Relaxed structures: Cs2PdAuO4

One point defect at a time was put into Cs2PdAuO4: Pd vacancy; Pd interstitial; Cs interstitial. The perfect cell has 32 atoms. Its lattice was held, and the atoms relaxed.

Cs2PdAuO4 (Amm2), relaxed in PBEsol:
{"group": "Amm2", "cell": {"a": 5.994, "b": 5.183, "c": 12.267}, "sites": [["Au", "2b", 0.5, 0, 0.3161], ["Cs", "2a", 0, 0, 0.0033], ["Cs", "2b", 0.5, 0, 0.6232], ["O", "4c", 0.245, 0, 0.4191], ["O", "4c", 0.2537, 0, 0.2085], ["Pd", "2a", 0, 0, 0.3115]]}

A neutral Pd vacancy in Cs2PdAuO4 (Amm2), 32-atom cell, relaxed in r2SCAN:
{"group": "C2", "cell": {"a": 13.074, "b": 12.517, "c": 10.388, "beta": 113.41}, "sites": [["Au", "4c", 0.2423, 0.681, 0.125], ["Au", "4c", 0.2485, 0.1862, 0.3766], ["Cs", "2a", 0, 0.9829, 0], ["Cs", "2b", 0, 0.9959, 0.5], ["Cs", "4c", 0.0013, 0.5121, 0.7733], ["Cs", "4c", 0.2391, 0.3811, 0.6201], ["Cs", "4c", 0.2403, 0.8702, 0.8724], ["O", "4c", 0.1223, 0.0837, 0.3107], ["O", "4c", 0.1226, 0.5873, 0.5573], ["O", "4c", 0.123, 0.2893, 0.3104], ["O", "4c", 0.1242, 0.0832, 0.8118], ["O", "4c", 0.1283, 0.7923, 0.5594], ["O", "4c", 0.1291, 0.2858, 0.8136], ["O", "4c", 0.1407, 0.5659, 0.0728], ["O", "4c", 0.1412, 0.7962, 0.0794], ["Pd", "2b", 0, 0.6921, 0.5], ["Pd", "4c", 0.003, 0.1873, 0.7525]]}

A neutral Pd vacancy in Cs2PdAuO4 (Amm2), 32-atom cell, relaxed in PBEsol:
{"group": "C2", "cell": {"a": 13.06, "b": 12.267, "c": 10.367, "beta": 113.38}, "sites": [["Au", "4c", 0.2428, 0.6814, 0.1247], ["Au", "4c", 0.2485, 0.1859, 0.3769], ["Cs", "2a", 0, 0.9832, 0], ["Cs", "2b", 0, 0.9962, 0.5], ["Cs", "4c", 0.0008, 0.5132, 0.7754], ["Cs", "4c", 0.2395, 0.3801, 0.6211], ["Cs", "4c", 0.2403, 0.8697, 0.8721], ["O", "4c", 0.122, 0.082, 0.3115], ["O", "4c", 0.1224, 0.5857, 0.5566], ["O", "4c", 0.1227, 0.2904, 0.3107], ["O", "4c", 0.1243, 0.0816, 0.8113], ["O", "4c", 0.128, 0.7934, 0.5592], ["O", "4c", 0.1285, 0.2872, 0.8135], ["O", "4c", 0.14, 0.5648, 0.0722], ["O", "4c", 0.1419, 0.7992, 0.0782], ["Pd", "2b", 0, 0.6917, 0.5], ["Pd", "4c", 0.0029, 0.1869, 0.7519]]}

A neutral Pd interstitial in Cs2PdAuO4 (Amm2), 32-atom cell, relaxed in r2SCAN:
33
Lattice="5.9991 -2.597 6.2584 -5.9991 2.597 6.2584 0 -10.3881 0" pbc="T T T"
Cs 0.021 -0.134 0.088
O 1.564 -5.27 2.559
O -1.475 -4.475 2.613
O 1.579 -10.478 2.707
O -1.435 -0.781 2.721
Pd -0.74 -2.651 3.172
Pd 0.045 -5.03 3.844
Au 3.024 -5.327 3.924
Au -2.949 -5.022 3.93
Au 3.062 -10.434 4.035
Au -2.931 -0.311 4.035
Pd 0.085 -0.336 4
O 1.421 -5.515 5.116
O -4.398 -5.471 5.195
O 4.536 -5.288 5.228
O -1.423 -4.982 5.209
O 4.607 -10.466 5.299
O 1.512 -10.401 5.317
O -1.414 -0.37 5.332
O -4.435 0.048 5.27
Cs -0.135 -7.916 6.296
Cs -5.97 -2.607 6.271
Cs 0.024 -2.664 6.519
Cs 2.531 -5.247 7.61
Cs -2.97 -5.283 7.779
Cs 2.917 -10.45 7.882
Cs -2.996 -0.066 7.872
O -1.482 -7.807 8.94
O 1.557 -7.818 8.864
O -1.468 -2.639 8.904
O 1.613 -2.693 8.951
Pd 0.066 -7.893 10.188
Pd 0.056 -2.642 10.198

A neutral Pd interstitial in Cs2PdAuO4 (Amm2), 32-atom cell, relaxed in PBEsol:
33
Lattice="5.9936 -2.5917 6.1333 -5.9936 2.5917 6.1333 0 -10.367 0" pbc="T T T"
Cs 0.026 -0.139 0.071
O 1.558 -5.268 2.484
O -1.467 -4.459 2.548
O 1.578 -10.447 2.64
O -1.425 -0.775 2.657
Pd -0.763 -2.642 3.104
Au 3.021 -5.326 3.841
Au -2.939 -5.017 3.849
Pd 0.048 -5.016 3.763
Pd 0.089 -0.339 3.923
Au 3.064 -10.403 3.959
Au -2.922 -0.307 3.958
O 1.415 -5.547 5.014
O -4.392 -5.48 5.1
O 4.532 -5.279 5.137
O -1.413 -4.971 5.122
O 1.509 -10.363 5.225
O 4.61 -10.438 5.213
O -1.405 -0.373 5.248
O -4.436 0.045 5.179
Cs -5.98 -2.591 6.134
Cs -0.12 -7.906 6.176
Cs 0.016 -2.663 6.382
Cs 2.524 -5.228 7.471
Cs -2.971 -5.275 7.625
Cs 2.894 -10.434 7.734
Cs -3.015 -0.066 7.73
O 1.56 -7.81 8.668
O -1.463 -2.613 8.711
O -1.472 -7.779 8.751
O 1.615 -2.677 8.755
Pd 0.072 -7.876 9.986
Pd 0.058 -2.633 9.992

A neutral Cs interstitial in Cs2PdAuO4 (Amm2), 32-atom cell, relaxed in r2SCAN:
33
Lattice="5.9991 -2.597 6.2584 -5.9991 2.597 6.2584 0 -10.3881 0" pbc="T T T"
Cs 0 -7.712 1.993
O 1.478 -5.114 2.613
O -1.478 0.077 2.613
O 1.589 -10.247 2.722
O -1.589 -5.178 2.722
Au 2.986 -5.083 3.917
Au -2.986 0.047 3.917
Pd 0.011 -10.335 3.958
Pd -0.011 -5.09 3.958
Au 3.009 -10.332 4.125
Au -3.009 -5.093 4.125
O 1.503 -5.114 5.243
O 4.524 -5.069 5.169
O -4.524 0.032 5.169
O -1.503 0.077 5.243
O 1.434 -10.268 5.339
O -1.434 -5.157 5.339
O 4.485 -10.393 5.481
O -4.485 -5.032 5.481
Cs 0 -2.518 6.267
Cs 0 -7.712 6.398
Cs 3.005 -5.156 7.815
Cs -3.005 0.119 7.815
Cs 2.413 -10.265 7.97
Cs -2.413 -5.16 7.97
O 1.547 -2.603 8.819
O -1.547 -2.434 8.819
O -1.475 -7.814 9.1
O 1.475 -7.611 9.1
Pd 0 -2.518 10.078
Pd 0 -7.712 10.419
Cs -0.013 -4.86 12.472
Cs 0.013 -0.177 12.472

A neutral Cs interstitial in Cs2PdAuO4 (Amm2), 32-atom cell, relaxed in PBEsol:
33
Lattice="5.9936 -2.5917 6.1333 -5.9936 2.5917 6.1333 0 -10.367 0" pbc="T T T"
Cs 0 -7.697 1.927
O 1.475 -5.112 2.545
O -1.475 0.086 2.545
O 1.581 -10.215 2.651
O -1.581 -5.178 2.651
Au 2.984 -5.082 3.84
Au -2.984 0.055 3.84
Pd 0.01 -10.297 3.878
Pd -0.01 -5.096 3.878
Au 3.005 -10.307 4.042
Au -3.005 -5.087 4.042
O 4.522 -5.065 5.084
O -4.522 0.038 5.084
O 1.429 -10.238 5.248
O -1.429 -5.156 5.248
O 1.498 -5.107 5.155
O -1.498 0.081 5.155
O 4.484 -10.379 5.385
O -4.484 -5.014 5.385
Cs 0 -2.513 6.131
Cs 0 -7.697 6.276
Cs 2.993 -5.142 7.67
Cs -2.993 0.116 7.67
Cs 2.439 -10.241 7.819
Cs -2.439 -5.152 7.819
O 1.541 -2.584 8.625
O -1.541 -2.443 8.625
O -1.474 -7.799 8.901
O 1.474 -7.594 8.901
Pd 0 -2.513 9.877
Pd 0 -7.697 10.211
Cs -0.003 -4.845 12.22
Cs 0.003 -0.182 12.22
